Relaxed structures: MgZnGe2As4

In MgZnGe2As4, every Ge atom was replaced by Si or Sn. Each began in the structure of MgZnGe2As4, and the atoms and the lattice relaxed within its symmetry.

MgZnGe2As4 (Pc), relaxed in PBEsol+D3(BJ) (SIESTA):
{"group": "Pc", "cell": {"a": 6.634, "b": 6.951, "c": 10.483, "beta": 129.16}, "sites": [["As", "2a", 0.0139, 0.1591, 0.6238], ["As", "2a", 0.2384, 0.3423, 0.3686], ["As", "2a", 0.4956, 0.1896, 0.1263], ["As", "2a", 0.7519, 0.3322, 0.8815], ["Ge", "2a", 0.1265, 0.1776, 0.1267], ["Ge", "2a", 0.373, 0.3296, 0.8726], ["Mg", "2a", 0.623, 0.1589, 0.623], ["Zn", "2a", 0.8776, 0.3402, 0.3775]]}

MgZnSi2As4 (Pc), relaxed in HSE06 (our DFT code):
{"group": "Pc", "cell": {"a": 6.553, "b": 6.823, "c": 10.409, "beta": 128.94}, "sites": [["As", "2a", 0.0295, 0.1524, 0.6328], ["As", "2a", 0.2406, 0.3494, 0.3605], ["As", "2a", 0.4798, 0.1955, 0.1182], ["As", "2a", 0.7506, 0.3236, 0.8887], ["Mg", "2a", 0.6216, 0.1605, 0.6225], ["Si", "2a", 0.126, 0.1807, 0.1263], ["Si", "2a", 0.373, 0.3249, 0.8733], ["Zn", "2a", 0.879, 0.3409, 0.3777]]}

MgZnSi2As4 (Pc), relaxed in PBEsol+D3(BJ) (SIESTA):
{"group": "Pc", "cell": {"a": 6.504, "b": 6.778, "c": 10.331, "beta": 128.89}, "sites": [["As", "2a", 0.0267, 0.1552, 0.6309], ["As", "2a", 0.2382, 0.3464, 0.3615], ["As", "2a", 0.4852, 0.1981, 0.1216], ["As", "2a", 0.7504, 0.324, 0.8863], ["Mg", "2a", 0.6201, 0.1581, 0.6211], ["Si", "2a", 0.1258, 0.1792, 0.1258], ["Si", "2a", 0.3732, 0.327, 0.8733], ["Zn", "2a", 0.8802, 0.3417, 0.3795]]}

MgZnSn2As4 (Pc), relaxed in PBEsol (our DFT code):
{"group": "Pc", "cell": {"a": 6.894, "b": 7.271, "c": 10.844, "beta": 129.41}, "sites": [["As", "2a", 0.236, 0.3325, 0.3789], ["As", "2a", 0.5181, 0.1788, 0.1376], ["As", "2a", 0.7523, 0.345, 0.8711], ["As", "2a", 0.9924, 0.169, 0.6124], ["Mg", "2a", 0.6253, 0.1601, 0.6244], ["Sn", "2a", 0.1252, 0.1736, 0.1255], ["Sn", "2a", 0.3737, 0.3345, 0.8736], ["Zn", "2a", 0.877, 0.3392, 0.3764]]}

MgZnSn2As4 (Pc), relaxed in r2SCAN (our DFT code):
{"group": "Pc", "cell": {"a": 6.916, "b": 7.283, "c": 10.886, "beta": 129.41}, "sites": [["As", "2a", 0.2368, 0.3327, 0.378], ["As", "2a", 0.5161, 0.1776, 0.1361], ["As", "2a", 0.7525, 0.3437, 0.872], ["As", "2a", 0.9932, 0.1687, 0.6139], ["Mg", "2a", 0.625, 0.1616, 0.6245], ["Sn", "2a", 0.1256, 0.1732, 0.1255], ["Sn", "2a", 0.374, 0.3343, 0.8738], ["Zn", "2a", 0.8767, 0.3386, 0.3762]]}

MgZnSn2As4 (Pc), relaxed in PBEsol+D3(BJ) (SIESTA):
{"group": "Pc", "cell": {"a": 6.872, "b": 7.247, "c": 10.808, "beta": 129.4}, "sites": [["As", "2a", 0.2372, 0.3309, 0.3799], ["As", "2a", 0.5191, 0.1782, 0.1379], ["As", "2a", 0.7521, 0.3434, 0.87], ["As", "2a", 0.9903, 0.1703, 0.6122], ["Mg", "2a", 0.6249, 0.1591, 0.6242], ["Sn", "2a", 0.1254, 0.172, 0.1255], ["Sn", "2a", 0.3738, 0.3352, 0.8736], ["Zn", "2a", 0.8771, 0.3394, 0.3766]]}

MgZnSn2As4 (Pc), held on the lattice of MgZnGe2As4, relaxed in HSE06 (our DFT code):
{"group": "Pc", "cell": {"a": 6.669, "b": 6.978, "c": 10.553, "beta": 129.14}, "sites": [["As", "2a", 0.2386, 0.3263, 0.3791], ["As", "2a", 0.5183, 0.181, 0.1374], ["As", "2a", 0.7509, 0.3373, 0.8695], ["As", "2a", 0.9904, 0.1748, 0.6139], ["Mg", "2a", 0.6243, 0.1575, 0.6235], ["Sn", "2a", 0.1249, 0.1693, 0.125], ["Sn", "2a", 0.3741, 0.3361, 0.8742], ["Zn", "2a", 0.8785, 0.3419, 0.3773]]}

MgZnSn2As4 (Pc), held on the lattice of MgZnGe2As4, relaxed in PBEsol (our DFT code):
{"group": "Pc", "cell": {"a": 6.645, "b": 6.957, "c": 10.494, "beta": 129.19}, "sites": [["As", "2a", 0.2357, 0.32, 0.3796], ["As", "2a", 0.5233, 0.189, 0.1422], ["As", "2a", 0.7489, 0.3336, 0.8654], ["As", "2a", 0.9888, 0.1816, 0.6127], ["Mg", "2a", 0.6228, 0.1481, 0.6211], ["Sn", "2a", 0.1228, 0.1645, 0.1233], ["Sn", "2a", 0.3758, 0.342, 0.8756], ["Zn", "2a", 0.8821, 0.3493, 0.38]]}

MgZnSn2As4 (Pc), held on the lattice of MgZnGe2As4, relaxed in r2SCAN (our DFT code):
{"group": "Pc", "cell": {"a": 6.659, "b": 6.964, "c": 10.524, "beta": 129.19}, "sites": [["As", "2a", 0.2373, 0.3255, 0.3799], ["As", "2a", 0.5202, 0.1809, 0.1386], ["As", "2a", 0.7513, 0.339, 0.869], ["As", "2a", 0.9885, 0.1757, 0.6124], ["Mg", "2a", 0.6248, 0.1575, 0.6237], ["Sn", "2a", 0.1251, 0.1691, 0.125], ["Sn", "2a", 0.3742, 0.3369, 0.8742], ["Zn", "2a", 0.8785, 0.3419, 0.3771]]}

MgZnSn2As4 (Pc), held on the lattice of MgZnGe2As4, relaxed in PBEsol+D3(BJ) (SIESTA):
{"group": "Pc", "cell": {"a": 6.634, "b": 6.95, "c": 10.484, "beta": 129.16}, "sites": [["As", "2a", 0.0011, 0.1951, 0.6317], ["As", "2a", 0.2127, 0.3075, 0.3621], ["As", "2a", 0.5412, 0.2029, 0.1593], ["As", "2a", 0.7333, 0.3173, 0.8466], ["Mg", "2a", 0.5977, 0.1289, 0.5975], ["Sn", "2a", 0.1122, 0.1495, 0.1072], ["Sn", "2a", 0.3985, 0.3578, 0.8922], ["Zn", "2a", 0.9033, 0.3681, 0.4034]]}
